Relaxed structures: BaZrSiO5

In BaZrSiO5, one Ba atom in 4 was replaced by K, Sr or Lu. All runs used one cell of 32 atoms, in which the atoms and the lattice relaxed.

BaZrSiO5 (C2/c), relaxed in HISS:
{"group": "C2/c", "cell": {"a": 7.033, "b": 9.382, "c": 7.54, "beta": 113.96}, "sites": [["Ba", "4e", 0, 0.3343, 0.75], ["O", "4e", 0, 0.0675, 0.75], ["O", "8f", 0.0838, 0.2104, 0.1196], ["O", "8f", 0.1851, 0.4178, 0.3918], ["Si", "4e", 0, 0.3124, 0.25], ["Zr", "4a", 0, 0, 0]]}

K substituting for Ba in BaZrSiO5 (C2/c), 1 in 4, spin-polarized, relaxed in r2SCAN:
32
Lattice="-7.0248 0 -0.0077 0.4518 -4.7013 6.9645 0.4518 4.7013 6.9645" pbc="T T T"
O -0.815 -0.626 1.711
O -3.334 -0.815 2.651
Zr -1.404 -0.029 3.552
O -6.634 0.787 4.199
O -1.292 -1.99 4.316
O -4.802 2.738 4.326
Si -2.295 -2.925 5.22
K -5.808 -1.552 5.217
O -2.295 0.605 5.22
Si -5.808 1.781 5.217
Ba -2.295 3.132 5.22
O -3.299 -1.99 6.125
O 0.211 2.738 6.115
O -1.454 -3.931 6.226
O -4.981 0.787 6.234
Zr 0.429 -4.638 6.928
Zr -3.187 -0.029 6.889
O -2.854 1.978 7.724
O -4.724 3.94 7.731
O -6.353 -2.734 7.834
O -1.257 -0.815 7.79
Ba -3.799 -3.147 8.73
Si -0.317 -1.782 8.74
O -3.776 -0.626 8.73
Ba -0.341 1.554 8.675
Si -3.823 2.92 8.665
O -4.811 1.968 9.564
O -1.285 -2.724 9.681
O 0.585 -0.762 9.675
Zr -4.568 0.063 10.478
O -2.685 0.771 11.18
O -5.356 0.653 12.181

K substituting for Ba in BaZrSiO5 (C2/c), 1 in 4, spin-polarized, relaxed in PBEsol:
32
Lattice="-7.0106 0 0.0043 0.439 -4.6797 6.9425 0.439 4.6797 6.9425" pbc="T T T"
O -0.776 -0.631 1.717
O -3.324 -0.781 2.648
Zr -1.428 -0.036 3.529
O -6.644 0.779 4.195
O -1.299 -1.991 4.288
O -4.793 2.728 4.311
Si -2.3 -2.925 5.208
K -5.805 -1.54 5.211
O -2.3 0.6 5.208
Si -5.805 1.771 5.211
Ba -2.3 3.103 5.208
O -3.3 -1.991 6.129
O 0.194 2.728 6.106
O -1.452 -3.939 6.21
O -4.966 0.779 6.227
Zr 0.422 -4.619 6.908
Zr -3.171 -0.036 6.888
O -2.835 1.968 7.705
O -4.717 3.936 7.696
O -6.358 -2.717 7.82
O -1.276 -0.781 7.769
Ba -0.333 1.555 8.64
Si -3.817 2.915 8.642
Ba -3.828 -3.125 8.719
Si -0.344 -1.764 8.718
O -3.824 -0.631 8.7
O -4.813 1.962 9.543
O -1.326 -2.711 9.655
O 0.557 -0.744 9.664
Zr -4.582 0.06 10.452
O -2.708 0.74 11.149
O -5.366 0.66 12.153

K substituting for Ba in BaZrSiO5 (C2/c), 1 in 4, spin-polarized, relaxed in HISS:
32
Lattice="-6.9879 0 0.0004 0.4413 -4.6755 6.9615 0.4413 4.6755 6.9615" pbc="T T T"
O -0.839 -0.615 1.703
O -3.298 -0.804 2.623
Zr -1.415 -0.022 3.559
O -6.613 0.778 4.217
O -1.304 -1.977 4.31
O -4.791 2.724 4.329
Si -2.289 -2.911 5.221
K -5.783 -1.545 5.222
O -2.289 0.598 5.221
Si -5.783 1.766 5.222
Ba -2.289 3.116 5.221
O -3.275 -1.977 6.133
O 0.213 2.724 6.113
O -1.442 -3.914 6.207
O -4.953 0.778 6.226
Zr 0.428 -4.611 6.916
Zr -3.164 -0.022 6.884
O -2.855 1.965 7.715
O -6.346 -2.729 7.846
O -1.281 -0.804 7.819
O -4.726 3.925 7.759
Ba -3.79 -3.131 8.729
Si -0.327 -1.773 8.746
O -3.74 -0.615 8.74
Ba -0.347 1.545 8.675
Si -3.81 2.902 8.659
O 0.589 -0.751 9.645
O -4.779 1.947 9.559
O -1.282 -2.711 9.689
Zr -4.566 0.065 10.488
O -2.695 0.762 11.197
O -5.342 0.642 12.183

Sr substituting for Ba in BaZrSiO5 (C2/c), 1 in 4, relaxed in r2SCAN:
32
Lattice="-7.0074 0 -0.0161 0.4586 -4.6862 6.9023 0.4586 4.6862 6.9023" pbc="T T T"
O -0.796 -0.629 1.695
O -3.397 -0.789 2.732
Zr -1.489 -0.008 3.466
O -6.603 0.679 4.167
O -1.218 -1.961 4.333
O -4.795 2.694 4.281
Si -2.284 -2.91 5.171
Sr -5.788 -1.571 5.163
O -2.284 0.663 5.171
Si -5.788 1.712 5.163
Ba -2.284 3.156 5.171
O -3.349 -1.961 6.008
O 0.228 2.694 6.061
O -1.466 -3.896 6.207
O -4.973 0.679 6.158
Zr -6.541 -4.672 6.878
Zr -3.079 -0.008 6.875
O -1.171 -0.789 7.609
O -4.673 3.929 7.634
O -6.281 -2.683 7.674
O -2.856 1.97 7.713
Ba -3.754 -3.138 8.597
Si -0.285 -1.754 8.604
O -3.772 -0.629 8.647
Ba -0.355 1.548 8.647
Si -3.824 2.932 8.639
O -1.253 -2.716 9.531
O 0.564 -0.757 9.61
O -4.836 2.004 9.553
Zr -4.575 0.014 10.349
O -2.644 0.791 11.037
O -5.329 0.721 12.065

Sr substituting for Ba in BaZrSiO5 (C2/c), 1 in 4, relaxed in PBEsol:
32
Lattice="-6.9846 0 -0.0124 0.4536 -4.6642 6.885 0.4536 4.6642 6.885" pbc="T T T"
O -0.786 -0.633 1.694
O -3.381 -0.768 2.73
Zr -1.489 -0.01 3.457
O -6.585 0.663 4.153
O -1.209 -1.957 4.313
O -4.773 2.683 4.266
Si -2.279 -2.905 5.159
Sr -5.771 -1.566 5.153
O -2.279 0.663 5.159
Si -5.771 1.701 5.153
Ba -2.279 3.132 5.159
O -3.349 -1.957 6.005
O 0.215 2.683 6.052
O -1.459 -3.898 6.197
O -4.958 0.663 6.153
Zr -6.525 -4.649 6.862
Zr -3.069 -0.01 6.862
O -1.177 -0.768 7.588
O -4.66 3.927 7.607
O -6.258 -2.668 7.654
O -2.837 1.961 7.687
Ba -3.754 -3.117 8.582
Si -0.292 -1.74 8.587
O -3.772 -0.633 8.624
Ba -0.35 1.547 8.621
Si -3.813 2.925 8.616
O -1.268 -2.703 9.517
O -4.831 1.996 9.536
O 0.556 -0.737 9.596
Zr -4.564 0.016 10.328
O -2.646 0.767 11.006
O -5.318 0.727 12.038

Sr substituting for Ba in BaZrSiO5 (C2/c), 1 in 4, relaxed in HISS:
32
Lattice="-6.994 0 -0.0058 0.4477 -4.6612 6.8725 0.4477 4.6612 6.8725" pbc="T T T"
O -0.778 -0.618 1.695
O -3.381 -0.779 2.704
Zr -1.494 -0.009 3.451
O -6.608 0.676 4.175
O -1.236 -1.954 4.31
O -4.803 2.682 4.268
Sr -5.784 -1.566 5.149
Si -5.784 1.703 5.149
Si -2.287 -2.9 5.152
O -2.287 0.646 5.152
Ba -2.287 3.128 5.152
O -3.338 -1.954 5.994
O 0.229 2.682 6.037
O -4.96 0.676 6.124
O -1.46 -3.884 6.166
Zr -6.541 -4.645 6.858
Zr -3.08 -0.009 6.853
O -1.193 -0.779 7.601
O -4.677 3.912 7.615
O -6.296 -2.666 7.652
O -2.866 1.959 7.683
Ba -3.768 -3.115 8.571
Si -0.301 -1.741 8.574
O -3.796 -0.618 8.609
Ba -0.358 1.546 8.606
Si -3.825 2.92 8.603
O -1.261 -2.703 9.494
O -4.824 1.995 9.519
O 0.551 -0.749 9.561
Zr -4.58 0.016 10.313
O -2.666 0.777 11.011
O -5.336 0.712 12.022

Lu substituting for Ba in BaZrSiO5 (C2/c), 1 in 4, spin-polarized, relaxed in r2SCAN:
32
Lattice="-6.9304 0 -0.0187 0.4563 -4.6827 6.831 0.4563 4.6827 6.831" pbc="T T T"
O -0.713 -0.638 1.704
O -3.291 -0.762 2.705
Zr -1.464 0.025 3.432
O -6.441 0.456 4.118
O -4.74 2.573 4.248
O -1.058 -1.902 4.446
Si -2.257 -2.852 5.116
Lu -5.722 -1.666 5.107
O -2.257 0.748 5.116
Si -5.722 1.581 5.107
Ba -2.257 3.242 5.116
O -3.455 -1.902 5.786
O 0.227 2.573 5.985
O -5.003 0.456 6.096
O -1.572 -3.812 6.247
Zr -3.05 0.025 6.8
Zr 0.426 4.657 6.799
O -6.197 -2.513 7.381
O -1.222 -0.762 7.527
O -4.593 3.899 7.54
O -2.885 1.929 7.697
Ba -3.703 -3.145 8.418
Si -0.265 -1.725 8.452
O -3.801 -0.638 8.528
Ba -0.354 1.537 8.646
Si -3.792 2.958 8.612
O -1.172 -2.753 9.366
O 0.536 -0.784 9.524
O -4.791 2.17 9.664
Zr -4.483 -0.026 10.264
O -2.485 0.871 10.816
O -5.266 0.86 11.938

Lu substituting for Ba in BaZrSiO5 (C2/c), 1 in 4, spin-polarized, relaxed in PBEsol:
32
Lattice="-6.9086 0 -0.0128 0.4491 -4.658 6.8148 0.4491 4.658 6.8148" pbc="T T T"
O -0.724 -0.643 1.697
O -3.29 -0.747 2.715
Zr -1.461 0.025 3.427
O -6.42 0.445 4.105
O -4.72 2.578 4.239
O -1.05 -1.897 4.429
Si -2.254 -2.846 5.106
Lu -5.708 -1.656 5.1
O -2.254 0.749 5.106
Si -5.708 1.578 5.1
Ba -2.254 3.214 5.106
O -3.458 -1.897 5.784
O 0.212 2.578 5.973
O -4.996 0.445 6.095
O -1.567 -3.811 6.242
Zr -3.047 0.025 6.785
Zr 0.422 4.631 6.784
O -6.17 -2.513 7.366
O -1.218 -0.747 7.497
O -4.599 3.899 7.528
O -2.88 1.926 7.668
Ba -3.677 -3.125 8.388
Si -0.264 -1.713 8.43
O -3.784 -0.643 8.516
Ba -0.382 1.533 8.64
Si -3.795 2.945 8.597
O -1.178 -2.732 9.36
O 0.54 -0.759 9.5
O -4.798 2.145 9.649
Zr -4.481 -0.027 10.244
O -2.491 0.847 10.785
O -5.259 0.854 11.915

Lu substituting for Ba in BaZrSiO5 (C2/c), 1 in 4, spin-polarized, relaxed in HISS:
32
Lattice="-6.9193 0 -0.0117 0.4487 -4.6599 6.8057 0.4487 4.6599 6.8057" pbc="T T T"
O -0.724 -0.631 1.702
O -3.291 -0.755 2.694
Zr -1.469 0.026 3.421
O -6.456 0.451 4.132
O -4.753 2.554 4.227
O -1.077 -1.893 4.418
Si -2.258 -2.838 5.1
Lu -5.718 -1.661 5.094
O -2.258 0.741 5.1
Si -5.718 1.572 5.094
Ba -2.258 3.228 5.1
O -3.439 -1.893 5.782
O 0.237 2.554 5.973
O -4.98 0.451 6.056
O -1.561 -3.794 6.209
Zr -3.047 0.026 6.779
Zr 0.415 4.637 6.779
O -6.204 -2.508 7.368
O -1.225 -0.755 7.506
O -4.601 3.886 7.532
O -2.892 1.924 7.671
Ba -3.706 -3.125 8.396
Si -0.274 -1.714 8.423
O -3.793 -0.631 8.498
Ba -0.361 1.535 8.61
Si -3.793 2.946 8.583
O -1.175 -2.736 9.334
O 0.533 -0.774 9.473
O -4.783 2.152 9.626
Zr -4.482 -0.023 10.226
O -2.507 0.866 10.796
O -5.269 0.841 11.9
